Relaxed structures: HgSb2SeSCl2

Biaxial strain was applied to HgSb2SeSCl2 in the (100) plane. Positive strain is tensile. Indices refer to the conventional cell of the ordered crystal (Cm). The atoms and the rest of the lattice relaxed, so that the only stress is the imposed one.

HgSb2SeSCl2 (Cm), unstable to distortion according to a learned potential, relaxed in HSE06 (VASP):
{"group": "Cm", "cell": {"a": 15.22, "b": 3.922, "c": 7.687, "beta": 108.27}, "sites": [["Cl", "2a", 0.1019, 0.5, 0.69], ["Cl", "2a", 0.3875, 0, 0.2917], ["Hg", "2a", 0.0036, 0, 0.0029], ["S", "2a", 0.2034, 0.5, 0.3076], ["Sb", "2a", 0.1389, 0, 0.4696], ["Sb", "2a", 0.363, 0.5, 0.5231], ["Se", "2a", 0.3017, 0, 0.7151]]}

HgSb2SeSCl2 (Cm), unstable to distortion according to a learned potential, relaxed in PBEsol (GPAW):
{"group": "Cm", "cell": {"a": 13.986, "b": 3.874, "c": 7.266, "beta": 108.45}, "sites": [["Cl", "2a", 0.1037, 0.5, 0.7261], ["Cl", "2a", 0.4058, 0, 0.2896], ["Hg", "2a", 0.4972, 0.5, 0.9972], ["S", "2a", 0.3006, 0, 0.7083], ["Sb", "2a", 0.1249, 0, 0.4658], ["Sb", "2a", 0.3731, 0.5, 0.5435], ["Se", "2a", 0.1946, 0.5, 0.2695]]}

HgSb2SeSCl2 (Cm), unstable to distortion according to a learned potential, relaxed in LDA (VASP) (doubtful: it relaxed to a cell whose proportions differ from the given one's by over 8%):
{"group": "Cm", "cell": {"a": 13.727, "b": 3.852, "c": 7.043, "beta": 107.89}, "sites": [["Cl", "2a", 0.0926, 0.5, 0.7169], ["Cl", "2a", 0.3988, 0, 0.2689], ["Hg", "2a", 0.0029, 0, 0.0014], ["S", "2a", 0.1998, 0.5, 0.2846], ["Sb", "2a", 0.1247, 0, 0.4526], ["Sb", "2a", 0.377, 0.5, 0.538], ["Se", "2a", 0.3042, 0, 0.7375]]}

HgSb2SeSCl2 (Cm), -2% biaxial strain in the (100) plane, relaxed in HSE06 (VASP):
{"group": "Cm", "cell": {"a": 15.565, "b": 3.844, "c": 7.545, "beta": 108.74}, "sites": [["Cl", "2a", 0.1029, 0.5, 0.692], ["Cl", "2a", 0.3871, 0, 0.2896], ["Hg", "2a", 0.0026, 0, 0.001], ["S", "2a", 0.2054, 0.5, 0.302], ["Sb", "2a", 0.1404, 0, 0.4662], ["Sb", "2a", 0.3618, 0.5, 0.5274], ["Se", "2a", 0.2997, 0, 0.7217]]}

HgSb2SeSCl2 (Cm), -2% biaxial strain in the (100) plane, relaxed in PBEsol (GPAW):
{"group": "Cm", "cell": {"a": 14.308, "b": 3.797, "c": 7.122, "beta": 108.35}, "sites": [["Cl", "2a", 0.0936, 0.5, 0.7113], ["Cl", "2a", 0.397, 0, 0.2724], ["Hg", "2a", 0.002, 0, 0.0014], ["S", "2a", 0.2027, 0.5, 0.2857], ["Sb", "2a", 0.1291, 0, 0.4531], ["Sb", "2a", 0.3735, 0.5, 0.5388], ["Se", "2a", 0.3021, 0, 0.7373]]}

HgSb2SeSCl2 (Cm), -2% biaxial strain in the (100) plane, relaxed in r2SCAN (VASP):
{"group": "Cm", "cell": {"a": 15.028, "b": 3.843, "c": 7.244, "beta": 107.74}, "sites": [["Cl", "2a", 0.0967, 0.5, 0.704], ["Cl", "2a", 0.3938, 0, 0.2784], ["Hg", "2a", 0.0032, 0, 0.0019], ["S", "2a", 0.2053, 0.5, 0.2919], ["Sb", "2a", 0.1353, 0, 0.4602], ["Sb", "2a", 0.3665, 0.5, 0.5324], ["Se", "2a", 0.2991, 0, 0.7313]]}

HgSb2SeSCl2 (Cm), -1% biaxial strain in the (100) plane, relaxed in HSE06 (VASP):
{"group": "Cm", "cell": {"a": 15.404, "b": 3.883, "c": 7.621, "beta": 108.58}, "sites": [["Cl", "2a", 0.1026, 0.5, 0.6909], ["Cl", "2a", 0.387, 0, 0.2906], ["Hg", "2a", 0.0031, 0, 0.002], ["S", "2a", 0.2044, 0.5, 0.3049], ["Sb", "2a", 0.1398, 0, 0.4681], ["Sb", "2a", 0.3624, 0.5, 0.5252], ["Se", "2a", 0.3008, 0, 0.7183]]}

HgSb2SeSCl2 (Cm), -1% biaxial strain in the (100) plane, relaxed in PBEsol (GPAW):
{"group": "Cm", "cell": {"a": 14.136, "b": 3.835, "c": 7.195, "beta": 108.42}, "sites": [["Cl", "2a", 0.0938, 0.5, 0.7107], ["Cl", "2a", 0.3967, 0, 0.273], ["Hg", "2a", 0.0025, 0, 0.0021], ["S", "2a", 0.2009, 0.5, 0.2888], ["Sb", "2a", 0.1279, 0, 0.4549], ["Sb", "2a", 0.3744, 0.5, 0.5365], ["Se", "2a", 0.3038, 0, 0.7339]]}

HgSb2SeSCl2 (Cm), -1% biaxial strain in the (100) plane, relaxed in r2SCAN (VASP):
{"group": "Cm", "cell": {"a": 14.847, "b": 3.882, "c": 7.318, "beta": 107.74}, "sites": [["Cl", "2a", 0.0967, 0.5, 0.7034], ["Cl", "2a", 0.3935, 0, 0.2786], ["Hg", "2a", 0.0037, 0, 0.0028], ["S", "2a", 0.2037, 0.5, 0.2949], ["Sb", "2a", 0.1344, 0, 0.4625], ["Sb", "2a", 0.3673, 0.5, 0.5297], ["Se", "2a", 0.3007, 0, 0.7282]]}

HgSb2SeSCl2 (Cm), +1% biaxial strain in the (100) plane, relaxed in HSE06 (VASP):
{"group": "Cm", "cell": {"a": 15.005, "b": 3.961, "c": 7.774, "beta": 107.93}, "sites": [["Cl", "2a", 0.1121, 0.5, 0.7076], ["Cl", "2a", 0.399, 0, 0.311], ["Hg", "2a", 0.496, 0.5, 0.9953], ["S", "2a", 0.2977, 0, 0.6892], ["Sb", "2a", 0.1361, 0, 0.4795], ["Sb", "2a", 0.362, 0.5, 0.5284], ["Se", "2a", 0.1971, 0.5, 0.2889]]}

HgSb2SeSCl2 (Cm), +1% biaxial strain in the (100) plane, relaxed in PBEsol (GPAW):
{"group": "Cm", "cell": {"a": 13.853, "b": 3.913, "c": 7.34, "beta": 108.51}, "sites": [["Cl", "2a", 0.1042, 0.5, 0.725], ["Cl", "2a", 0.4054, 0, 0.2907], ["Hg", "2a", 0.497, 0.5, 0.9964], ["S", "2a", 0.3022, 0, 0.7054], ["Sb", "2a", 0.1244, 0, 0.468], ["Sb", "2a", 0.3738, 0.5, 0.5417], ["Se", "2a", 0.193, 0.5, 0.2728]]}

HgSb2SeSCl2 (Cm), +1% biaxial strain in the (100) plane, relaxed in r2SCAN (VASP):
{"group": "Cm", "cell": {"a": 14.53, "b": 3.961, "c": 7.466, "beta": 107.59}, "sites": [["Cl", "2a", 0.1072, 0.5, 0.7201], ["Cl", "2a", 0.4034, 0, 0.2975], ["Hg", "2a", 0.4954, 0.5, 0.9954], ["S", "2a", 0.2991, 0, 0.6994], ["Sb", "2a", 0.1316, 0, 0.4755], ["Sb", "2a", 0.3671, 0.5, 0.5334], ["Se", "2a", 0.1962, 0.5, 0.2788]]}

HgSb2SeSCl2 (Cm), +2% biaxial strain in the (100) plane, relaxed in HSE06 (VASP):
{"group": "Cm", "cell": {"a": 14.835, "b": 4.001, "c": 7.852, "beta": 107.68}, "sites": [["Cl", "2a", 0.1119, 0.5, 0.7068], ["Cl", "2a", 0.3994, 0, 0.3119], ["Hg", "2a", 0.4957, 0.5, 0.9941], ["S", "2a", 0.2989, 0, 0.6864], ["Sb", "2a", 0.1356, 0, 0.482], ["Sb", "2a", 0.3627, 0.5, 0.5265], ["Se", "2a", 0.1959, 0.5, 0.2924]]}

HgSb2SeSCl2 (Cm), +2% biaxial strain in the (100) plane, relaxed in PBEsol (GPAW):
{"group": "Cm", "cell": {"a": 13.732, "b": 3.952, "c": 7.413, "beta": 108.56}, "sites": [["Cl", "2a", 0.1047, 0.5, 0.7236], ["Cl", "2a", 0.4049, 0, 0.292], ["Hg", "2a", 0.4968, 0.5, 0.9955], ["S", "2a", 0.3037, 0, 0.7027], ["Sb", "2a", 0.1241, 0, 0.4702], ["Sb", "2a", 0.3745, 0.5, 0.54], ["Se", "2a", 0.1914, 0.5, 0.2761]]}

HgSb2SeSCl2 (Cm), +2% biaxial strain in the (100) plane, relaxed in r2SCAN (VASP):
{"group": "Cm", "cell": {"a": 14.392, "b": 4.0, "c": 7.54, "beta": 107.49}, "sites": [["Cl", "2a", 0.1074, 0.5, 0.7191], ["Cl", "2a", 0.4033, 0, 0.2985], ["Hg", "2a", 0.4951, 0.5, 0.9946], ["S", "2a", 0.3005, 0, 0.6965], ["Sb", "2a", 0.1312, 0, 0.4779], ["Sb", "2a", 0.3676, 0.5, 0.5313], ["Se", "2a", 0.1948, 0.5, 0.2821]]}

HgSb2SeSCl2 (Cm), +2% biaxial strain in the (100) plane, relaxed in LDA (VASP) (doubtful: it relaxed to a cell whose proportions differ from the given one's by over 8%):
{"group": "Cm", "cell": {"a": 13.483, "b": 3.929, "c": 7.188, "beta": 108.33}, "sites": [["Cl", "2a", 0.1027, 0.5, 0.729], ["Cl", "2a", 0.4059, 0, 0.285], ["Hg", "2a", 0.4965, 0.5, 0.9974], ["S", "2a", 0.3039, 0, 0.7097], ["Sb", "2a", 0.122, 0, 0.4663], ["Sb", "2a", 0.377, 0.5, 0.5439], ["Se", "2a", 0.1919, 0.5, 0.2687]]}

HgSb2SeSCl2 (Cm), +2% biaxial strain in the (100) plane, other dimensions held, relaxed in HSE06 (VASP):
{"group": "Cm", "cell": {"a": 15.214, "b": 4.001, "c": 7.851, "beta": 108.51}, "sites": [["Cl", "2a", 0.1043, 0.5, 0.6855], ["Cl", "2a", 0.385, 0, 0.295], ["Hg", "2a", 0.0031, 0, 0.0068], ["S", "2a", 0.2015, 0.5, 0.3122], ["Sb", "2a", 0.14, 0, 0.473], ["Sb", "2a", 0.362, 0.5, 0.5185], ["Se", "2a", 0.3042, 0, 0.709]]}

HgSb2SeSCl2 (Cm), +2% biaxial strain in the (100) plane, other dimensions held, relaxed in PBEsol (GPAW):
{"group": "Cm", "cell": {"a": 14.017, "b": 3.952, "c": 7.413, "beta": 108.8}, "sites": [["Cl", "2a", 0.106, 0.5, 0.7221], ["Cl", "2a", 0.4042, 0, 0.2947], ["Hg", "2a", 0.4973, 0.5, 0.9955], ["S", "2a", 0.3026, 0, 0.7026], ["Sb", "2a", 0.126, 0, 0.4706], ["Sb", "2a", 0.372, 0.5, 0.539], ["Se", "2a", 0.1919, 0.5, 0.2755]]}

HgSb2SeSCl2 (Cm), +2% biaxial strain in the (100) plane, other dimensions held, relaxed in r2SCAN (VASP):
{"group": "Cm", "cell": {"a": 14.716, "b": 4.0, "c": 7.539, "beta": 108.0}, "sites": [["Cl", "2a", 0.0987, 0.5, 0.699], ["Cl", "2a", 0.3906, 0, 0.283], ["Hg", "2a", 0.0045, 0, 0.0048], ["S", "2a", 0.2002, 0.5, 0.3031], ["Sb", "2a", 0.1347, 0, 0.4689], ["Sb", "2a", 0.3667, 0.5, 0.5224], ["Se", "2a", 0.3047, 0, 0.7189]]}
